Relaxed structures: ErCrO4

Films of ErCrO4 with (001) faces were cut to different thicknesses. Each has the bulk's composition, and bare surfaces. The in-plane lattice was held at the bulk's, and all atoms relaxed.

ErCrO4 (I41/a), spin-polarized, relaxed in PBEsol (our DFT code):
{"group": "I4_1/a", "origin": 2, "cell": {"a": 4.982, "c": 11.169}, "sites": [["Cr", "4a", 0, 0.25, 0.125], ["Er", "4b", 0, 0.25, 0.625], ["O", "16f", 0.1391, 0.4965, 0.7958]]}

ErCrO4 (I41/a), spin-polarized, relaxed in r2SCAN (VASP):
{"group": "I4_1/a", "origin": 2, "cell": {"a": 4.995, "c": 11.152}, "sites": [["Cr", "4a", 0, 0.25, 0.125], ["Er", "4b", 0, 0.25, 0.625], ["O", "16f", 0.1453, 0.4922, 0.7958]]}

The (001) surface of ErCrO4 (I41/a), 5.6 Å film, spin-polarized, relaxed in PBEsol (our DFT code):
12
Lattice="4.9815 0 0 0 4.9815 0 0 0 17.5627" pbc="T T F"
O 0.819 1.342 6.483
O 4.162 3.639 6.483
Cr 0 2.491 7.345
Er 2.491 0 7.509
O 3.729 1.707 8.236
O 1.252 3.274 8.236
O 1.252 0.783 9.327
O 3.729 4.198 9.327
Er 2.491 2.491 10.054
Cr 0 0 10.218
O 4.162 1.148 11.08
O 0.819 3.833 11.08
